Computed properties of TaNb2P3 (Cmmm)

TaNb2P3 was built from TaNb2N3 (Cmmm; itself made from NbN by substitution) by replacing N by P.

Quantum ESPRESSO relaxed the cell in PBEsol, with GBRV 1.5 ultrasoft PBEsol pseudopotentials, cutoffs of 50 Ry for the orbitals and 400 Ry for the density, and Gaussian smearing of 0.1 eV. A copy was also relaxed with the machine-learned potential MACE-MPA-0.

Computing times, on virtual CPUs of a shared server
Method | k-points | One run
PBEsol (Quantum ESPRESSO) | 7×7×7 | 4.6 min on 16 CPUs
MACE-MPA-0 | n/a | under 1 s on 1 CPU
One run is the wall time to compute the 12-atom cell from scratch, at fixed geometry with those k-points, plus any analysis of its bands, orbitals and charges, which differs between methods.

A machine-learned potential finds that this structure, once disturbed, distorts and gains at least 260 meV per atom. The density of states is a broadened average over interpolated bands, and can be 20% or more from the value at the Fermi level itself. The formation energy's elemental references include orthorhombic P.

Formation energy (eV/atom): PBEsol gives −0.654, MACE-MPA-0 gives −0.645
Volume per atom (Å³): PBEsol gives 15.87, MACE-MPA-0 gives 15.86
Bulk modulus (GPa): MACE-MPA-0 gives 204
Density of states within 0.4 eV of E_F (states/eV per atom): PBEsol gives 0.58

It has no band gap in PBEsol, and the states at the Fermi level are mainly Nb d and Ta d.

At 0 K, MACE-MPA-0 finds it unstable, with imaginary vibration at the zone centre (down to 70i cm⁻¹).

The crystal is orthorhombic (Cmmm). Its primitive cell in POSCAR format:
TaNb2P3
1.0
2.3931 -8.3158 0
2.3931 8.3158 0
0 0 4.7862
P Nb Ta
6 4 2
Direct
0 0 0
0.3053 0.6947 0
0.6947 0.3053 0
0.5 0.5 0.5
0.8044 0.1956 0.5
0.1956 0.8044 0.5
0 0 0.5
0.8575 0.1425 0
0.1425 0.8575 0
0.5 0.5 0
0.357 0.643 0.5
0.643 0.357 0.5